Relaxed structures: La2Pd4AgSb3

One point defect at a time was put into La2Pd4AgSb3: Sb vacancy (4-fold site); Sb vacancy (5-fold site). The perfect cell has 30 atoms. Its lattice was held, and the atoms relaxed.

La2Pd4AgSb3 (P-4m2), relaxed in r2SCAN:
{"group": "P-4m2", "cell": {"a": 4.587, "c": 10.611}, "sites": [["Ag", "1c", 0.5, 0.5, 0.5], ["La", "2g", 0, 0.5, 0.7572], ["Pd", "1a", 0, 0, 0], ["Pd", "1b", 0.5, 0.5, 0], ["Pd", "2g", 0, 0.5, 0.3736], ["Sb", "1d", 0, 0, 0.5], ["Sb", "2g", 0, 0.5, 0.1314]]}

La2Pd4AgSb3 (P-4m2), relaxed in PBEsol:
{"group": "P-4m2", "cell": {"a": 4.531, "c": 10.544}, "sites": [["Ag", "1c", 0.5, 0.5, 0.5], ["La", "2g", 0, 0.5, 0.7552], ["Pd", "1a", 0, 0, 0], ["Pd", "1b", 0.5, 0.5, 0], ["Pd", "2g", 0, 0.5, 0.3727], ["Sb", "1d", 0, 0, 0.5], ["Sb", "2g", 0, 0.5, 0.1312]]}

A neutral Sb vacancy (4-fold site) in La2Pd4AgSb3 (P-4m2), 30-atom cell, relaxed in r2SCAN:
29
Lattice="4.5865 4.5865 0 -9.1731 4.5865 0 0 0 10.6111" pbc="T T T"
Pd -2.292 2.144 0.01
Pd 0.121 4.536 0.034
Sb -2.295 4.501 1.338
Sb -6.923 4.579 1.426
Sb 2.341 4.596 1.667
La -4.554 6.789 2.509
La 0.065 2.306 2.603
La -0.109 6.846 2.578
Pd -2.365 4.395 3.991
Pd -7.172 4.543 4.111
Pd 3.749 4.586 4.074
Ag -2.471 1.901 5.173
Sb -0.026 4.434 5.326
Sb -4.742 4.557 5.271
Ag -6.746 7.004 5.302
Ag -2.692 6.699 5.434
Pd -0.038 2.009 6.49
Pd -4.586 8.344 6.523
Pd -0.193 6.807 6.608
La -2.323 4.474 8.022
La -6.862 4.649 7.999
La 2.205 4.615 8.091
Sb -4.572 6.926 8.928
Sb -0.003 2.247 9.174
Sb -0.082 6.876 9.261
Pd -4.636 4.707 10.565
Pd -2.439 6.876 10.589
Pd -6.793 6.961 10.605
Pd -4.681 9.076 10.604

A neutral Sb vacancy (4-fold site) in La2Pd4AgSb3 (P-4m2), 30-atom cell, relaxed in PBEsol:
29
Lattice="4.531 4.531 0 -9.0621 4.531 0 0 0 10.5436" pbc="T T T"
Pd -2.217 2.084 0.007
Pd 0.166 4.437 0.037
Sb -2.266 4.455 1.262
Sb -6.853 4.547 1.46
Sb 2.331 4.529 1.683
La 0.062 2.292 2.625
La -4.484 6.705 2.556
La -0.114 6.764 2.552
Pd -2.328 4.349 3.888
Pd -7.128 4.471 4.138
Pd 3.654 4.566 4.082
Ag -2.495 1.925 5.122
Sb -4.664 4.487 5.238
Sb -0.04 4.395 5.294
Ag -6.667 6.923 5.266
Ag -2.605 6.565 5.411
Pd -0.058 1.934 6.396
Pd -4.495 8.185 6.45
Pd -0.181 6.731 6.644
La -6.768 4.592 7.906
La -2.296 4.415 7.979
La 2.175 4.577 7.977
Sb -4.531 6.861 8.849
Sb 0.018 2.208 9.073
Sb -0.074 6.795 9.27
Pd -4.625 4.696 10.496
Pd -2.445 6.843 10.525
Pd -6.716 6.875 10.538
Pd -4.613 8.978 10.538

A neutral Sb vacancy (5-fold site) in La2Pd4AgSb3 (P-4m2), 30-atom cell, relaxed in r2SCAN:
29
Lattice="4.5865 4.5865 0 -9.1731 4.5865 0 0 0 10.6111" pbc="T T T"
Sb -6.897 4.593 1.325
Sb -2.276 4.58 1.325
Sb 2.293 4.587 1.259
La 0 2.293 2.409
La 0.043 6.84 2.49
La -4.629 6.919 2.49
Pd -2.28 4.43 3.939
Pd 2.293 4.587 3.922
Pd -6.893 4.743 3.939
Sb -4.587 4.587 5.223
Sb -0.012 0.019 5.299
Sb 0.012 4.568 5.299
Ag -2.293 6.88 5.253
Ag -1.717 2.255 5.647
Ag 1.717 2.332 5.647
Pd -4.412 2.312 6.531
Pd -4.761 6.861 6.531
La -6.909 4.595 8.019
La -2.264 4.578 8.019
La 2.293 4.587 8.114
Pd 0 2.293 8.245
Sb -4.534 2.274 9.176
Sb -4.639 6.899 9.176
Pd 0.016 0.29 10.349
Pd -2.031 2.317 10.333
Pd 2.031 2.269 10.333
Pd -0.016 4.296 10.349
Pd -4.587 4.587 10.587
Pd -2.293 6.88 10.553

A neutral Sb vacancy (5-fold site) in La2Pd4AgSb3 (P-4m2), 30-atom cell, relaxed in PBEsol:
29
Lattice="4.531 4.531 0 -9.0621 4.531 0 0 0 10.5436" pbc="T T T"
Sb 2.266 4.531 1.233
Sb -6.824 4.546 1.309
Sb -2.238 4.516 1.309
La 0 2.266 2.429
La -4.564 6.825 2.506
La 0.033 6.768 2.506
Pd -2.252 4.366 3.902
Pd 2.266 4.531 3.875
Pd -6.81 4.696 3.902
Sb -4.531 4.531 5.196
Ag -2.266 6.797 5.216
Sb -0.012 0.022 5.264
Sb 0.012 4.509 5.264
Ag -1.687 2.228 5.628
Ag 1.687 2.303 5.628
Pd -4.355 2.277 6.508
Pd -4.707 6.785 6.508
La -6.82 4.533 7.943
La -2.242 4.529 7.943
La 2.266 4.531 8.031
Pd 0 2.266 8.178
Sb -4.474 2.238 9.134
Sb -4.588 6.824 9.134
Pd 0.013 0.284 10.269
Pd 2 2.248 10.266
Pd -2 2.283 10.266
Pd -0.013 4.247 10.269
Pd -4.531 4.531 10.521
Pd -2.266 6.797 10.488
